Relaxed structures: FeSi2

Films of FeSi2 with (110) faces were cut to different thicknesses. Each has the bulk's composition, and bare surfaces. The in-plane lattice was held at the bulk's, and all atoms relaxed.

The (110) surface of FeSi2 (P4/mmm), 5.7 Å film, relaxed in r2SCAN:
9
Lattice="5.1064 0 0 0 3.7899 0 0 0 16.7846" pbc="T T F"
Si 1.276 0 6.368
Si 3.831 0 6.368
Fe 0 1.895 6.574
Fe 0 0 8.392
Si 1.379 1.895 8.392
Si 3.727 1.895 8.392
Fe 0 1.895 10.211
Si 1.276 0 10.417
Si 3.831 0 10.417

The (110) surface of FeSi2 (P4/mmm), 5.7 Å film, relaxed in PBEsol:
9
Lattice="5.1068 0 0 0 3.7846 0 0 0 16.7846" pbc="T T F"
Si 1.288 0 6.384
Si 3.818 0 6.384
Fe 0 1.892 6.58
Fe 0 0 8.392
Si 1.386 1.892 8.392
Si 3.721 1.892 8.392
Fe 0 1.892 10.205
Si 1.288 0 10.4
Si 3.818 0 10.4

The (110) surface of FeSi2 (P4/mmm), 7.6 Å film, relaxed in r2SCAN:
12
Lattice="5.1064 0 0 0 3.7899 0 0 0 18.6768" pbc="T T F"
Si 1.298 0 6.399
Si 3.809 0 6.399
Fe 0 1.895 6.559
Si 1.378 1.895 8.339
Si 3.729 1.895 8.339
Fe 0 0 8.432
Fe 0 1.895 10.245
Si 1.378 0 10.337
Si 3.729 0 10.337
Fe 0 0 12.118
Si 1.298 1.895 12.277
Si 3.809 1.895 12.277

The (110) surface of FeSi2 (P4/mmm), 7.6 Å film, relaxed in PBEsol:
12
Lattice="5.1068 0 0 0 3.7846 0 0 0 18.6768" pbc="T T F"
Si 1.301 0 6.403
Si 3.805 0 6.403
Fe 0 1.892 6.57
Si 1.384 1.892 8.346
Si 3.723 1.892 8.346
Fe 0 0 8.437
Fe 0 1.892 10.24
Si 1.384 0 10.331
Si 3.723 0 10.331
Fe 0 0 12.107
Si 1.301 1.892 12.274
Si 3.805 1.892 12.274

The (110) surface of FeSi2 (P4/mmm), 9.5 Å film, relaxed in r2SCAN:
15
Lattice="5.1064 0 0 0 3.7899 0 0 0 20.5691" pbc="T T F"
Si 1.284 0 6.355
Si 3.823 0 6.355
Fe 0 1.895 6.569
Si 1.378 1.895 8.339
Si 3.728 1.895 8.339
Fe 0 0 8.431
Si 1.376 0 10.285
Si 3.73 0 10.285
Fe 0 1.895 10.285
Fe 0 0 12.138
Si 1.378 1.895 12.23
Si 3.728 1.895 12.23
Fe 0 1.895 14
Si 1.284 0 14.214
Si 3.823 0 14.214

The (110) surface of FeSi2 (P4/mmm), 9.5 Å film, relaxed in PBEsol:
15
Lattice="5.1068 0 0 0 3.7846 0 0 0 20.5691" pbc="T T F"
Si 1.29 0 6.37
Si 3.816 0 6.37
Fe 0 1.892 6.579
Si 1.383 1.892 8.347
Si 3.724 1.892 8.347
Fe 0 0 8.437
Si 1.382 0 10.285
Si 3.725 0 10.285
Fe 0 1.892 10.285
Fe 0 0 12.132
Si 1.383 1.892 12.223
Si 3.724 1.892 12.223
Fe 0 1.892 13.99
Si 1.29 0 14.199
Si 3.816 0 14.199

The (110) surface of FeSi2 (P4/mmm), 11.4 Å film, relaxed in r2SCAN:
18
Lattice="5.1064 0 0 0 3.7899 0 0 0 22.4614" pbc="T T F"
Si 1.286 0 6.357
Si 3.821 0 6.357
Fe 0 1.895 6.57
Si 1.38 1.895 8.327
Si 3.726 1.895 8.327
Fe 0 0 8.441
Si 1.379 0 10.281
Si 3.728 0 10.281
Fe 0 1.895 10.289
Fe 0 0 12.172
Si 1.379 1.895 12.18
Si 3.728 1.895 12.18
Fe 0 1.895 14.02
Si 1.38 0 14.134
Si 3.726 0 14.134
Fe 0 0 15.891
Si 1.286 1.895 16.105
Si 3.821 1.895 16.105

The (110) surface of FeSi2 (P4/mmm), 11.4 Å film, relaxed in PBEsol:
18
Lattice="5.1068 0 0 0 3.7846 0 0 0 22.4614" pbc="T T F"
Si 1.292 0 6.372
Si 3.815 0 6.372
Fe 0 1.892 6.581
Si 1.384 1.892 8.338
Si 3.722 1.892 8.338
Fe 0 0 8.448
Si 1.383 0 10.284
Si 3.724 0 10.284
Fe 0 1.892 10.29
Fe 0 0 12.171
Si 1.383 1.892 12.177
Si 3.724 1.892 12.177
Fe 0 1.892 14.013
Si 1.384 0 14.124
Si 3.722 0 14.124
Fe 0 0 15.88
Si 1.292 1.892 16.089
Si 3.815 1.892 16.089
